Relaxed structures: NbMo2Se6

Sheets with different numbers of layers were taken from layered NbMo2Se6, stacked as in the bulk. Each sheet stands free in vacuum, and its atoms and in-plane lattice relaxed.

NbMo2Se6 (Cm), relaxed in r2SCAN+D3(BJ)-ATM:
{"group": "Cm", "cell": {"a": 12.965, "b": 3.371, "c": 10.097, "beta": 120.89}, "sites": [["Mo", "2a", 0.1135, 0, 0.2269], ["Mo", "2a", 0.2764, 0.5, 0.5533], ["Nb", "2a", 0.4423, 0, 0.8858], ["Se", "2a", 0.0022, 0, 0.7447], ["Se", "2a", 0.1091, 0, 0.4733], ["Se", "2a", 0.1709, 0.5, 0.087], ["Se", "2a", 0.2702, 0.5, 0.8016], ["Se", "2a", 0.3363, 0, 0.4177], ["Se", "2a", 0.4444, 0, 0.1435]]}

A sheet of NbMo2Se6 (Cm), 1 layer, relaxed in r2SCAN+D3(BJ):
9
Lattice="8.9152 -0.0019 0 -0.6373 3.3121 0 0 0 16.3998" pbc="T T F"
Se 6.325 2.934 6.526
Se 3.83 0.737 6.559
Se 0.677 1.848 6.561
Mo 1.95 0.375 8.197
Nb 7.609 1.464 8.197
Mo 4.436 2.571 8.197
Se 3.83 0.737 9.835
Se 0.677 1.848 9.833
Se 6.325 2.934 9.868

A sheet of NbMo2Se6 (Cm), 1 layer, relaxed in rVV10:
9
Lattice="9.0269 -0.0016 0 -0.6452 3.353 0 0 0 16.3998" pbc="T T F"
Se 3.878 0.746 6.524
Se 0.682 1.87 6.527
Se 6.407 2.971 6.492
Mo 1.975 0.38 8.197
Nb 7.707 1.483 8.197
Mo 4.491 2.603 8.197
Se 3.878 0.746 9.87
Se 0.682 1.87 9.867
Se 6.407 2.971 9.903

A sheet of NbMo2Se6 (Cm), 1 layer, relaxed in r2SCAN+D3(BJ)-ATM:
9
Lattice="8.917 -0.0017 0 -0.6374 3.3125 0 0 0 16.3998" pbc="T T F"
Se 6.326 2.935 6.526
Se 3.831 0.737 6.559
Se 0.677 1.848 6.562
Mo 1.952 0.376 8.197
Nb 7.611 1.464 8.197
Mo 4.436 2.571 8.197
Se 3.831 0.737 9.836
Se 0.677 1.848 9.833
Se 6.326 2.935 9.869

A sheet of NbMo2Se6 (Cm), 2 layers, relaxed in r2SCAN+D3(BJ):
18
Lattice="8.9041 0.0003 0 -0.6357 3.3037 0 0 0 22.8042" pbc="T T F"
Se 6.32 2.929 6.535
Se 3.831 0.737 6.577
Se 0.682 1.844 6.58
Mo 1.956 0.376 8.226
Nb 7.606 1.464 8.22
Mo 4.437 2.567 8.222
Se 3.832 0.737 9.857
Se 0.675 1.843 9.852
Se 6.327 2.93 9.886
Se 0.042 0.008 12.945
Se 5.699 1.097 12.917
Se 2.567 2.207 12.939
Mo 3.807 0.732 14.576
Mo 0.69 1.846 14.571
Nb 6.341 2.933 14.586
Se 0.055 0.011 16.218
Se 2.564 2.206 16.219
Se 5.688 1.095 16.266

A sheet of NbMo2Se6 (Cm), 2 layers, relaxed in rVV10:
18
Lattice="9.0253 0.0002 0 -0.6444 3.349 0 0 0 22.8042" pbc="T T F"
Se 3.88 0.747 6.508
Se 0.687 1.869 6.511
Se 6.406 2.969 6.466
Mo 1.98 0.381 8.191
Nb 7.71 1.484 8.184
Mo 4.494 2.601 8.187
Se 3.881 0.747 9.856
Se 0.679 1.867 9.851
Se 6.414 2.971 9.884
Se 0.041 0.008 12.946
Se 5.782 1.113 12.92
Se 2.603 2.237 12.939
Mo 3.86 0.743 14.611
Mo 0.701 1.871 14.606
Nb 6.432 2.974 14.622
Se 0.056 0.011 16.287
Se 5.77 1.11 16.336
Se 2.6 2.237 16.288

A sheet of NbMo2Se6 (Cm), 2 layers, relaxed in r2SCAN+D3(BJ)-ATM:
18
Lattice="8.9127 -0.0001 0 -0.6365 3.3078 0 0 0 22.8042" pbc="T T F"
Se 6.327 2.933 6.51
Se 3.835 0.738 6.551
Se 0.684 1.847 6.554
Mo 1.959 0.377 8.198
Nb 7.614 1.465 8.193
Mo 4.441 2.57 8.195
Se 3.836 0.738 9.83
Se 0.677 1.845 9.825
Se 6.333 2.934 9.859
Se 5.703 1.097 12.943
Se 0.042 0.008 12.972
Se 2.568 2.209 12.966
Mo 3.809 0.733 14.604
Mo 0.69 1.848 14.599
Nb 6.347 2.936 14.612
Se 0.054 0.01 16.245
Se 2.566 2.209 16.246
Se 5.693 1.096 16.291
